Trigonal Sn3Si4 from first principles

The starting structure is that of Si (Fd-3m), with 3/7 of the Si replaced by Sn in one ordered arrangement.

Method
r2SCAN: meta-GGA DFT, gave the structure
PBEsol: plane-wave DFT, relaxed for itself

Computing times, on virtual CPUs of a shared AMD EPYC server
Method | k-points | One run
r2SCAN | 9×9×9 | 92 s on 2 CPUs
PBEsol | 9×9×9 | 2.1 min on 1 CPU
r2SCAN+SOC | 9×9×9 | 2.1 min on 6 CPUs
HSE06 | 9×9×9 | 88 s on 16 CPUs
One run is the wall time to compute the 14-atom cell from scratch, at fixed geometry with those k-points, plus any analysis of its bands, orbitals and charges, which differs between methods.

For the thermal conductivity, force constants were fitted to randomly displaced supercells, with k-meshes of their own, for the phonons' Boltzmann equation with three-phonon, four-phonon and isotope scattering. The crystal is perfect, ordered and at its 0 K volume, and conduction and scattering by electrons are left out. With r2SCAN or PBEsol, half of about 90 measured crystals came within a fifth and nine in ten within a factor of 2, not counting the softest and most anharmonic, for which no value is given. Where a gap was too narrow for Born charges, long-range dipole forces are left out, which in tests changed a value by up to about 10%. A random alloy can conduct several times less than an ordered one, and tens of times less if its masses differ widely. A learned potential lacks long-range dipole forces, and is typically 10 to 25% from DFT.

Structure
The crystal is trigonal (R-3m). Its primitive cell in extended XYZ format, in Å:
14
Lattice="2.0984 3.6345 0 -2.0984 3.6345 0 0 -2.423 24.0109" pbc="T T T"
Si 0 4.846 9.691
Si 0 0 6.191
Si 0 0 3.849
Si 0 2.423 23.673
Si 0 2.423 0.338
Si 0 4.846 20.162
Si 0 4.846 17.819
Si 0 0 14.32
Sn 0 2.423 10.586
Sn 0 4.846 7.089
Sn 0 2.423 2.95
Sn 0 2.423 21.061
Sn 0 0 16.921
Sn 0 2.423 13.425

Properties
Property | r2SCAN | PBEsol
Formation energy (eV/atom) | 0.150 | 0.140
Volume per atom (Å³) | 26.16 | 25.90
Mean lattice thermal conductivity at 300 K (W/(m K)) | 39.8 | 31.2
Bulk modulus (GPa) | n/a | 64

It has no band gap in r2SCAN, and the states at the Fermi level are mainly Si p and Sn p.

Stability
At 0 K, r2SCAN finds no imaginary vibration at the zone centre. In r2SCAN it is unstable against its elements.